Relaxed structures: In2Ga2GeO8

In In2Ga2GeO8, one Ga atom in 4 (6-fold site) was replaced by Al or Hg. All runs used one cell of 26 atoms, in which the atoms and the lattice relaxed.

In2Ga2GeO8 (P1), relaxed in PBEsol (VASP):
26
Lattice="0 -6.2824 0.0001 6.3563 -1.5706 -0.0475 0.6722 1.5705 7.9405" pbc="T T T"
O 5.072 -6.282 0.454
O 5.072 -3.141 0.454
O 0.54 -3.141 1.658
O 0.54 0 1.658
Ga 4.387 -6.282 2.198
Ga 4.387 -3.141 2.198
O 3.385 -4.712 2.334
O 3.385 -1.57 2.334
In 1.291 -4.712 2.796
In 1.291 -1.571 2.796
O 5.548 -6.282 3.675
O 5.548 -3.141 3.675
O 1.406 -3.141 4.285
O 1.406 0 4.285
Ga 5.854 -4.712 4.992
Ga 5.854 -1.571 4.992
O 4.021 -4.712 5.53
O 4.021 -1.571 5.529
In 2.814 -3.141 5.826
In 2.814 0 5.826
O 6.309 -6.283 6.122
O 6.309 -3.141 6.122
O 1.693 -3.142 7.517
O 1.693 0 7.517
Ge 6.879 -3.142 7.863
Ge 6.879 0 7.863

Al substituting for Ga (6-fold site) in In2Ga2GeO8 (P1), 1 in 4, relaxed in PBEsol (VASP):
26
Lattice="0.0006 -6.2489 0.0003 6.3209 -1.5628 -0.0548 0.659 1.5618 7.913" pbc="T T T"
O 5.022 -6.26 0.418
O 5.027 -3.114 0.44
O 0.538 0.009 1.64
O 0.463 -3.134 1.681
Ga 4.383 -6.255 2.185
Ga 4.372 -3.118 2.196
O 3.375 -4.69 2.333
O 3.352 -1.56 2.314
In 1.29 -4.688 2.801
In 1.275 -1.561 2.783
O 5.519 -6.302 3.679
O 5.511 -3.072 3.682
O 1.404 -3.118 4.287
O 1.345 -0.007 4.298
Al 5.816 -1.562 4.946
Ga 5.835 -4.689 4.985
O 4.003 -4.702 5.497
O 4.043 -1.548 5.469
In 2.841 -3.111 5.816
In 2.788 -0.015 5.801
O 6.276 -6.301 6.072
O 6.241 -3.075 6.079
O 1.67 -3.107 7.472
O 1.699 -0.02 7.514
Ge 6.823 -3.12 7.815
Ge 6.817 -0.007 7.816

Hg substituting for Ga (6-fold site) in In2Ga2GeO8 (P1), 1 in 4, spin-polarized, relaxed in PBEsol (VASP):
26
Lattice="-0.0773 -6.5856 0.1894 6.2654 -1.568 -0.1311 0.5214 1.4237 7.8403" pbc="T T T"
Ge 5.944 -4.731 0.043
O 4.673 -3.582 0.479
O 5.117 -6.495 0.572
O 0.886 -3.374 1.48
O 0.319 -0.138 1.722
Ga 4.149 -6.607 2.195
Ga 4.056 -3.39 2.191
O 3.304 -1.654 2.251
O 3.148 -5.038 2.359
In 1.21 -1.719 2.821
In 1.104 -5.025 2.88
O 5.361 -6.359 3.568
O 5.367 -3.413 3.573
O 1.291 -3.361 4.204
O 1.425 -0.033 4.253
Ga 5.563 -4.963 4.894
Hg 5.608 -1.695 4.938
O 3.775 -4.729 5.406
O 3.625 -1.531 5.756
In 2.446 -3.154 5.928
In 2.75 0.309 5.993
O 6.608 -3.905 6.201
O 5.754 -6.498 6.277
O 1.174 -0.188 7.335
O 2.069 -4.445 7.48
Ge 0.458 -5.064 7.976
